Computed properties of Sb3AsS6 (P21/m)

The starting structure is a calculated one from the Alexandria database (agm006065921).

Structure relaxed by rVV10 in our DFT code. Also run on that structure: the hybrid HSE06+D3(BJ) (VASP). Relaxed separately: the machine-learned potential SevenNet-l3i5+D3(BJ).

Computing times, on virtual CPUs of a shared AMD EPYC server
Method | k-points | One run
rVV10 (our DFT code) | 2×6×2 | 42 s on 2 CPUs
r2SCAN+D3(BJ) (VASP) | 2×6×2 | not given
v2-sregTM (VASP) | 2×6×2 | not given
HSEsol (our DFT code) | 1×3×1 | 47 s on 1 CPU
HSE06+D3(BJ) (VASP) | 1×3×1 | not given
SevenNet-l3i5+D3(BJ) | n/a | under 1 s on 1 CPU
One run is the wall time to compute the 20-atom cell from scratch, at fixed geometry with those k-points, plus any analysis of its bands, orbitals and charges, which differs between methods.

Spin-orbit coupling is left out of the properties listed below, though the crystal holds Sb. The formation energy's elemental references include the S8 molecule. The geometry comes from the rVV10 functional, which tends to make lattice constants too large, by up to about 3%.

The crystal is monoclinic (P21/m). Its primitive cell in extended XYZ format, in Å:
20
Lattice="11.6484 0 0.1824 0 3.8554 0 -3.3963 0 11.3637" pbc="T T T"
S -0.435 2.892 4.583
S 8.687 0.964 6.963
S -1.916 2.892 10.712
S 10.168 0.964 0.834
S 0.59 2.892 8.441
S 7.662 0.964 3.105
S 4.91 2.892 1.324
S 3.342 0.964 10.222
S 5.694 2.892 5.657
S 2.558 0.964 5.889
S 6.081 2.892 9.156
S 2.171 0.964 2.39
As 4.678 2.892 11.009
As 3.574 0.964 0.537
Sb 0.343 2.892 1.652
Sb 7.91 0.964 9.895
Sb 2.943 2.892 7.614
Sb 5.309 0.964 3.932
Sb 8.446 2.892 5.048
Sb -0.194 0.964 6.498

Property | Method and value
Band gap (eV) | rVV10 gives 0.27, HSE06+D3(BJ) gives 0.73
Formation energy (eV/atom) | rVV10 gives −0.309, SevenNet-l3i5+D3(BJ) gives −0.300
Volume per atom (Å³) | rVV10 gives 25.64, SevenNet-l3i5+D3(BJ) gives 23.47
Highest TO phonon at Γ (cm⁻¹) | rVV10 gives 324, SevenNet-l3i5+D3(BJ) gives 335

At 0 K, rVV10 finds almost no stiffness against one strain.